Relaxed structures: RuCoNi

Films of RuCoNi with (100) faces were cut to different thicknesses. Each has the bulk's composition, and bare surfaces. Indices refer to the conventional cell of the ordered crystal (C2/m). On the tetragonal axes of the simpler crystal in which Co and Ni aren't told apart, (100) is of the type {001}. The in-plane lattice was held at the bulk's, and all atoms relaxed.

RuCoNi (C2/m), spin-polarized, relaxed in r2SCAN:
{"group": "C2/m", "cell": {"a": 10.627, "b": 2.616, "c": 5.257, "beta": 104.24}, "sites": [["Co", "4i", 0.1744, 0.5, 0.0901], ["Ni", "4i", 0.1698, 0.5, 0.5816], ["Ru", "4i", 0.002, 0, 0.7564]]}

RuCoNi (C2/m), spin-polarized, relaxed in PBEsol:
{"group": "C2/m", "cell": {"a": 10.759, "b": 2.556, "c": 5.105, "beta": 103.58}, "sites": [["Co", "4i", 0.168, 0.5, 0.0803], ["Ni", "4i", 0.1711, 0.5, 0.5872], ["Ru", "4i", 0.0002, 0, 0.7511]]}

The (100) surface of RuCoNi (C2/m), 5.2 Å film, spin-polarized, relaxed in r2SCAN:
6
Lattice="2.6207 0 0 0 5.2683 0 0 0 16.5787" pbc="T T F"
Co 0 1.304 6.56
Ni 0 3.938 6.59
Ru 1.31 2.617 8.289
Ru 1.31 5.258 8.289
Co 0 1.304 10.018
Ni 0 3.938 9.989

The (100) surface of RuCoNi (C2/m), 5.2 Å film, spin-polarized, relaxed in PBEsol:
6
Lattice="2.5564 0 0 0 5.105 0 0 0 16.5787" pbc="T T F"
Co 0 1.263 6.619
Ni 0 3.816 6.564
Ru 1.278 2.534 8.289
Ru 1.278 5.098 8.289
Co 0 1.263 9.96
Ni 0 3.816 10.015

The (100) surface of RuCoNi (C2/m), 10.5 Å film, spin-polarized, relaxed in r2SCAN:
12
Lattice="2.6207 0 0 0 5.2683 0 0 0 21.8084" pbc="T T F"
Co 0 1.31 6.57
Ni 0 3.919 6.707
Ru 1.31 0.022 8.306
Ru 1.31 2.576 8.337
Co 0 1.284 10.138
Ni 0 3.948 10.076
Co 1.31 2.626 11.671
Ni 1.31 5.231 11.732
Ru 0 1.335 13.472
Ru 0 3.888 13.502
Ni 1.31 5.26 15.101
Co 1.31 2.6 15.238

The (100) surface of RuCoNi (C2/m), 10.5 Å film, spin-polarized, relaxed in PBEsol:
12
Lattice="2.5564 0 0 0 5.105 0 0 0 21.8084" pbc="T T F"
Co 0 1.263 6.621
Ni 0 3.81 6.569
Ru 1.278 2.53 8.274
Ru 1.278 5.095 8.264
Co 0 1.273 10.064
Ni 0 3.805 10.085
Co 1.278 2.516 11.744
Ni 1.278 5.089 11.723
Ru 0 1.259 13.535
Ru 0 3.799 13.545
Co 1.278 2.527 15.188
Ni 1.278 5.084 15.24

The (100) surface of RuCoNi (C2/m), 15.7 Å film, spin-polarized, relaxed in r2SCAN:
18
Lattice="2.6207 0 0 0 5.2683 0 0 0 27.0381" pbc="T T F"
Co 0 1.308 6.62
Ni 0 3.918 6.764
Ru 1.31 0.023 8.359
Ru 1.31 2.57 8.388
Ni 0 3.941 10.119
Co 0 1.283 10.193
Co 1.31 2.635 11.729
Ni 1.31 5.217 11.775
Ru 0 1.32 13.489
Ru 0 3.894 13.549
Co 1.31 2.579 15.309
Ni 1.31 5.265 15.264
Co 0 3.931 16.845
Ni 0 1.273 16.92
Ru 1.31 2.644 18.65
Ru 1.31 5.191 18.679
Ni 0 1.296 20.274
Co 0 3.906 20.418

The (100) surface of RuCoNi (C2/m), 15.7 Å film, spin-polarized, relaxed in PBEsol:
18
Lattice="2.5564 0 0 0 5.105 0 0 0 27.0381" pbc="T T F"
Co 0 1.262 6.626
Ni 0 3.812 6.572
Ru 1.278 2.531 8.276
Ru 1.278 5.096 8.27
Co 0 1.275 10.058
Ni 0 3.804 10.086
Ni 1.278 5.09 11.732
Co 1.278 2.511 11.759
Ru 0 1.256 13.516
Ru 0 3.796 13.522
Co 1.278 2.541 15.279
Ni 1.278 5.067 15.306
Ni 0 1.249 16.952
Co 0 3.777 16.98
Ru 1.278 2.522 18.762
Ru 1.278 5.062 18.768
Co 0 3.791 20.412
Ni 0 1.24 20.466

The (100) surface of RuCoNi (C2/m), 20.9 Å film, spin-polarized, relaxed in r2SCAN:
24
Lattice="2.6207 0 0 0 5.2683 0 0 0 32.2677" pbc="T T F"
Co 0 1.304 6.668
Ni 0 3.913 6.812
Ru 1.31 0.018 8.406
Ru 1.31 2.567 8.437
Co 0 1.278 10.24
Ni 0 3.939 10.167
Co 1.31 2.63 11.774
Ni 1.31 5.214 11.825
Ru 0 1.32 13.541
Ru 0 3.886 13.599
Ni 1.31 5.259 15.305
Co 1.31 2.579 15.363
Co 0 3.939 16.905
Ni 0 1.258 16.962
Ru 1.31 2.631 18.669
Ru 1.31 5.198 18.727
Ni 0 1.304 20.443
Co 0 3.887 20.493
Co 1.31 5.24 22.027
Ni 1.31 2.579 22.1
Ru 0 3.951 23.831
Ru 0 1.231 23.862
Ni 1.31 2.605 25.456
Co 1.31 5.213 25.599

The (100) surface of RuCoNi (C2/m), 20.9 Å film, spin-polarized, relaxed in PBEsol:
24
Lattice="2.5564 0 0 0 5.105 0 0 0 32.2677" pbc="T T F"
Co 0 1.262 6.622
Ni 0 3.812 6.571
Ru 1.278 2.53 8.275
Ru 1.278 5.096 8.269
Co 0 1.275 10.059
Ni 0 3.804 10.086
Ni 1.278 5.09 11.731
Co 1.278 2.511 11.758
Ru 0 1.257 13.518
Ru 0 3.797 13.523
Co 1.278 2.541 15.275
Ni 1.278 5.066 15.307
Ni 0 1.249 16.961
Co 0 3.775 16.993
Ru 1.278 2.519 18.745
Ru 1.278 5.059 18.75
Ni 0 1.226 20.537
Co 0 3.804 20.51
Ni 1.278 2.512 22.182
Co 1.278 5.041 22.208
Ru 0 1.219 23.999
Ru 0 3.785 23.993
Co 1.278 5.054 25.646
Ni 1.278 2.503 25.697
